Cs2SnPbBr3Cl3 (Pmmm)

Cs2SnPbBr3Cl3 was modelled from Cs2SnGeBr6 (P4/mmm; itself made from CsSnBr3 by substitution) by replacing 50% of the Br by Cl in an ordered pattern, then replacing Ge by Pb.

How was it computed?
VASP relaxed the cell in PBEsol, with PBE PAW potentials (Cl, Br, Sn_d, Cs_sv, Pb_d), a 500 eV cutoff, Gaussian smearing of 0.1 eV. That geometry also served for the hybrid HSE06@PBE (GPAW).

Computing times, on virtual CPUs of a shared server
Method | k-points | One run
PBEsol (VASP) | 6×6×3 | not given
r2SCAN (VASP) | 6×6×3 | not given
HSE06@PBE (GPAW) | 3×3×2 | 2.6 min on 4 CPUs
One run is the wall time to compute the 10-atom cell from scratch, at fixed geometry with those k-points, plus any analysis of its bands, orbitals and charges, which differs between methods.

A machine-learned potential finds that this structure, once disturbed, distorts and gains at least 19 meV per atom. Spin-orbit coupling is left out of the properties listed below, though the crystal holds Pb. The formation energy's elemental references include the Br2 molecule.

What does the calculation predict?
Property | Method and value
Band gap (eV) | PBEsol gives 0.83, HSE06@PBE gives 1.35
Formation energy (eV/atom) | PBEsol gives −1.436
Volume per atom (Å³) | PBEsol gives 37.05
Harmonic-mean electron mass (m_e) | PBEsol gives 0.148

In PBEsol the gap is direct; the valence edge is mainly Cl p, Sn s and Br p; the conduction edge is mainly Sn p and Pb p. The machine-learned potential MACE-MPA-0 disagrees on the volume per atom, giving 39.65 Å³.

What is known of its stability?
At 0 K, the machine-learned potential MACE-MPA-0 finds it unstable, with imaginary vibration at the zone centre (down to 112i cm⁻¹).

Where are the atoms?
data_Cs2SnPbBr3Cl3
_symmetry_space_group_name_H-M 'Pmmm'
_symmetry_Int_Tables_number 47
_cell_length_a 5.723
_cell_length_b 5.835
_cell_length_c 11.092
_cell_angle_alpha 90
_cell_angle_beta 90
_cell_angle_gamma 90
loop_
_atom_site_label
_atom_site_fract_x
_atom_site_fract_y
_atom_site_fract_z
Pb1 0.5 0.5 0.5
Cl1 0 0.5 0
Br1 0.5 0 0
Cl2 0.5 0.5 0.2458
Br2 0 0.5 0.5
Br3 0.5 0 0.5
Sn1 0.5 0.5 0
Cs1 0 0 0.2427